Relaxed structures: LaSc2Ga4

Films of LaSc2Ga4 were cut with (001), (010) or (100) faces. Each has the bulk's composition, and bare surfaces. Indices refer to the conventional cell of the ordered crystal (Immm). The in-plane lattice was held at the bulk's, and all atoms relaxed.

The (001) surface of LaSc2Ga4 (Immm), 8.8 Å film, relaxed in r2SCAN:
7
Lattice="4.2269 0 0 0 4.0876 0 0 0 19.5629" pbc="T T F"
Sc 2.113 0 6.619
Ga 0 2.044 6.97
Ga 0 0 8.496
La 2.113 2.044 9.781
Ga 0 0 11.067
Ga 0 2.044 12.593
Sc 2.113 0 12.943

The (001) surface of LaSc2Ga4 (Immm), 8.8 Å film, relaxed in PBEsol:
7
Lattice="4.1293 0 0 0 4.0644 0 0 0 19.5629" pbc="T T F"
Sc 2.065 0 6.618
Ga 0 2.032 6.984
Ga 0 0 8.511
La 2.065 2.032 9.781
Ga 0 0 11.052
Ga 0 2.032 12.579
Sc 2.065 0 12.945

The (010) surface of LaSc2Ga4 (Immm), 8.3 Å film, relaxed in r2SCAN:
28
Lattice="17.6288 0 0 0 4.0876 0 0 0 19.194" pbc="T T F"
Ga 1.341 2.044 6.477
Ga 16.288 2.044 6.477
La 8.814 2.044 6.553
Ga 2.737 0 6.707
Ga 14.892 0 6.707
Sc 5.528 0 6.817
Sc 12.1 0 6.817
La 0 0 8.321
Sc 3.35 2.044 8.515
Sc 14.279 2.044 8.515
Ga 7.591 0 8.642
Ga 10.037 0 8.642
Ga 6.149 2.044 8.629
Ga 11.48 2.044 8.629
Ga 2.665 0 10.565
Ga 14.963 0 10.565
Ga 1.223 2.044 10.552
Ga 16.406 2.044 10.552
Sc 5.464 0 10.679
Sc 12.164 0 10.679
La 8.814 2.044 10.873
Sc 3.286 2.044 12.377
Sc 14.343 2.044 12.377
Ga 6.078 2.044 12.487
Ga 11.551 2.044 12.487
La 0 0 12.641
Ga 7.474 0 12.717
Ga 10.155 0 12.717

The (010) surface of LaSc2Ga4 (Immm), 8.3 Å film, relaxed in PBEsol:
28
Lattice="17.5881 0 0 0 4.0644 0 0 0 19.194" pbc="T T F"
Ga 1.345 2.032 6.516
Ga 16.243 2.032 6.516
La 8.794 2.032 6.7
Ga 2.759 0 6.753
Ga 14.829 0 6.753
Sc 5.539 0 6.915
Sc 12.049 0 6.915
La 0 0 8.286
Sc 3.381 2.032 8.507
Sc 14.207 2.032 8.507
Ga 7.579 0 8.737
Ga 10.009 0 8.737
Ga 6.138 2.032 8.725
Ga 11.45 2.032 8.725
Ga 2.656 0 10.469
Ga 14.932 0 10.469
Ga 1.215 2.032 10.457
Ga 16.373 2.032 10.457
Sc 5.413 0 10.687
Sc 12.176 0 10.687
La 8.794 2.032 10.908
Sc 3.255 2.032 12.279
Sc 14.333 2.032 12.279
Ga 6.035 2.032 12.441
Ga 11.553 2.032 12.441
La 0 0 12.494
Ga 7.449 0 12.678
Ga 10.139 0 12.678
